Relaxed structures: SiO2

In SiO2, one Si atom in 16 was replaced by Na or Ir. All runs used one cell of 48 atoms, in which the atoms and the lattice relaxed.

Na substituting for Si in SiO2 (I-42d), 1 in 16, spin-polarized, relaxed in PBEsol:
{"group": "I-4", "cell": {"a": 10.136, "c": 14.91}, "sites": [["Na", "2d", 0, 0.5, 0.75], ["O", "8g", 0.0212, 0.874, 0.3159], ["O", "8g", 0.0213, 0.8751, 0.813], ["O", "8g", 0.0355, 0.3768, 0.3143], ["O", "8g", 0.1022, 0.6982, 0.9268], ["O", "8g", 0.1095, 0.3438, 0.8185], ["O", "8g", 0.1134, 0.2318, 0.4505], ["O", "8g", 0.1314, 0.1844, 0.9556], ["O", "8g", 0.1434, 0.7197, 0.4284], ["Si", "2c", 0, 0.5, 0.25], ["Si", "4e", 0, 0, 0.253], ["Si", "8g", 0.0038, 0.7456, 0.3782], ["Si", "8g", 0.0296, 0.2399, 0.8801], ["Si", "8g", 0.2289, 0.7387, 0.9876]]}

Na substituting for Si in SiO2 (I-42d), 1 in 16, spin-polarized, relaxed in r2SCAN:
{"group": "I-4", "cell": {"a": 10.036, "c": 14.845}, "sites": [["Na", "2d", 0, 0.5, 0.75], ["O", "8g", 0.0246, 0.8744, 0.8129], ["O", "8g", 0.0249, 0.8738, 0.3155], ["O", "8g", 0.0386, 0.377, 0.3144], ["O", "8g", 0.1016, 0.6953, 0.9271], ["O", "8g", 0.1116, 0.3432, 0.8184], ["O", "8g", 0.1138, 0.229, 0.4503], ["O", "8g", 0.1315, 0.182, 0.9553], ["O", "8g", 0.1436, 0.7167, 0.4284], ["Si", "2c", 0, 0.5, 0.25], ["Si", "4e", 0, 0, 0.2525], ["Si", "8g", 0.0038, 0.7456, 0.378], ["Si", "8g", 0.0291, 0.2388, 0.8804], ["Si", "8g", 0.2287, 0.7388, 0.9876]]}

Na substituting for Si in SiO2 (I-42d), 1 in 16, spin-polarized, relaxed in HSE06:
{"group": "I-4", "cell": {"a": 10.17, "c": 14.856}, "sites": [["Na", "2d", 0, 0.5, 0.75], ["O", "8g", 0.0155, 0.8744, 0.3152], ["O", "8g", 0.0163, 0.8749, 0.8133], ["O", "8g", 0.0287, 0.3763, 0.3141], ["O", "8g", 0.1017, 0.7003, 0.9267], ["O", "8g", 0.1067, 0.3453, 0.8188], ["O", "8g", 0.113, 0.2366, 0.4498], ["O", "8g", 0.1319, 0.1882, 0.9566], ["O", "8g", 0.1436, 0.7268, 0.4281], ["Si", "2c", 0, 0.5, 0.25], ["Si", "4e", 0, 0, 0.2518], ["Si", "8g", 0.0044, 0.7469, 0.3777], ["Si", "8g", 0.0295, 0.2386, 0.8811], ["Si", "8g", 0.2285, 0.7374, 0.9874]]}

Ir substituting for Si in SiO2 (I-42d), 1 in 16, spin-polarized, relaxed in PBEsol:
{"group": "I-4", "cell": {"a": 10.206, "c": 14.003}, "sites": [["Ir", "2a", 0, 0, 0], ["O", "8g", 0.0229, 0.1284, 0.4354], ["O", "8g", 0.0485, 0.6205, 0.4251], ["O", "8g", 0.0494, 0.6161, 0.9398], ["O", "8g", 0.0717, 0.1653, 0.9701], ["O", "8g", 0.0863, 0.795, 0.8125], ["O", "8g", 0.0965, 0.2686, 0.2914], ["O", "8g", 0.1537, 0.3132, 0.8282], ["O", "8g", 0.1599, 0.7929, 0.3153], ["Si", "2b", 0, 0, 0.5], ["Si", "4f", 0, 0.5, 0.0096], ["Si", "8g", 0.0226, 0.7541, 0.3663], ["Si", "8g", 0.023, 0.2649, 0.8849], ["Si", "8g", 0.2196, 0.7646, 0.7521]]}

Ir substituting for Si in SiO2 (I-42d), 1 in 16, spin-polarized, relaxed in r2SCAN:
{"group": "I-4", "cell": {"a": 10.144, "c": 13.955}, "sites": [["Ir", "2a", 0, 0, 0], ["O", "8g", 0.0219, 0.1284, 0.5649], ["O", "8g", 0.0479, 0.617, 0.0592], ["O", "8g", 0.0481, 0.6205, 0.5758], ["O", "8g", 0.0768, 0.1643, 0.0311], ["O", "8g", 0.0832, 0.7958, 0.1868], ["O", "8g", 0.0944, 0.2663, 0.7102], ["O", "8g", 0.1558, 0.3161, 0.1718], ["O", "8g", 0.1626, 0.7927, 0.6844], ["Si", "2b", 0, 0, 0.5], ["Si", "4f", 0, 0.5, 0.5104], ["Si", "8g", 0.0241, 0.7547, 0.6344], ["Si", "8g", 0.026, 0.2653, 0.1148], ["Si", "8g", 0.2168, 0.766, 0.2472]]}

Ir substituting for Si in SiO2 (I-42d), 1 in 16, spin-polarized, relaxed in HSE06:
{"group": "I-4", "cell": {"a": 10.252, "c": 14.016}, "sites": [["Ir", "2a", 0, 0, 0], ["O", "8g", 0.0153, 0.1279, 0.4357], ["O", "8g", 0.0424, 0.6209, 0.425], ["O", "8g", 0.0437, 0.6165, 0.9401], ["O", "8g", 0.0699, 0.1635, 0.9678], ["O", "8g", 0.0864, 0.7915, 0.8127], ["O", "8g", 0.0962, 0.2621, 0.2923], ["O", "8g", 0.1537, 0.31, 0.8271], ["O", "8g", 0.16, 0.7866, 0.3151], ["Si", "2b", 0, 0, 0.5], ["Si", "4f", 0, 0.5, 0.0097], ["Si", "8g", 0.023, 0.7542, 0.3665], ["Si", "8g", 0.024, 0.2648, 0.8843], ["Si", "8g", 0.2188, 0.7654, 0.7522]]}

Ir substituting for Si in SiO2 (I-42d), 1 in 16, spin-polarized, relaxed in HISS:
{"group": "I-4", "cell": {"a": 10.264, "c": 13.991}, "sites": [["Ir", "2a", 0, 0, 0], ["O", "8g", 0.0087, 0.1277, 0.4358], ["O", "8g", 0.0385, 0.6211, 0.4241], ["O", "8g", 0.0397, 0.6169, 0.941], ["O", "8g", 0.0692, 0.1623, 0.9668], ["O", "8g", 0.0849, 0.7888, 0.8128], ["O", "8g", 0.0949, 0.2565, 0.2923], ["O", "8g", 0.155, 0.3085, 0.8273], ["O", "8g", 0.1613, 0.7823, 0.3147], ["Si", "2b", 0, 0, 0.5], ["Si", "4f", 0, 0.5, 0.0105], ["Si", "8g", 0.0244, 0.7545, 0.3662], ["Si", "8g", 0.0257, 0.2649, 0.8845], ["Si", "8g", 0.217, 0.7665, 0.752]]}
